Computed properties of Pd5AuIn4 (P4/mmm)

The starting structure is a calculated one from the Alexandria database (agm003646031).

How was it computed?
The geometry is from r2SCAN (VASP, 450 eV cutoff) under symmetry constraints. Values from PBEsol (VASP) and the machine-learned potential MACE-MPA-0 follow a separate relaxation.

Computing times, on virtual CPUs of a shared Intel Xeon server
Method | k-points | One run
r2SCAN (VASP) | 10×10×2 | not given
r2SCAN (GPAW) | 10×10×2 | 5.8 min on 8 CPUs
PBEsol (VASP) | 10×10×2 | not given
MS-B86bl (VASP) | 10×10×2 | not given
SCAN (VASP) | 10×10×2 | not given
MACE-MPA-0 | n/a | under 1 s on 1 CPU
PBEsol+DMFT (w2dynamics) | 10×10×2 | not given
One run is the wall time to compute the 10-atom cell from scratch, at fixed geometry with those k-points, plus any analysis of its bands, orbitals and charges, which differs between methods. DMFT's k-points and times are for primitive cells, which can have fewer atoms, and one run covers its bands and all the iterations of its loop.

The density of states is a broadened average over interpolated bands, and can be 20% or more from the value at the Fermi level itself.

Where are the atoms?
The crystal is tetragonal (P4/mmm). Its primitive cell in extended XYZ format, in Å:
10
Lattice="0 0 3.2679 -3.2679 0 0 0 -16.146 0" pbc="T T T"
Pd 0 0 0
Pd 0 -3.291 0
Pd 0 -12.855 0
Pd 0 -6.45 0
Pd 0 -9.696 0
In -1.634 -1.648 1.634
In -1.634 -14.498 1.634
In -1.634 -4.947 1.634
In -1.634 -11.199 1.634
Au -1.634 -8.073 1.634

What does the calculation predict?
Method | Formation energy (eV/atom) | Volume per atom (Å³) | Bulk modulus (GPa) | Density of states at E_F (states/eV per atom)
r2SCAN | −0.498 | 17.24 | n/a | 0.33
PBEsol | −0.464 | 16.83 | n/a | 0.35
MACE-MPA-0 | −0.455 | 17.66 | 111 | n/a

It has no band gap in r2SCAN. Dynamical mean-field theory (PBEsol+DMFT in w2dynamics; U = 5.1 eV and J = 0.7 eV on Pd d) describes the paramagnet at 600 K. Such results depend on U and J. The paramagnet is a Fermi liquid. It has a mass enhancement of 1.0 and no large unscreened d moment.

What is known of its stability?
At 0 K, MACE-MPA-0 finds no imaginary vibration in a supercell of 40 atoms.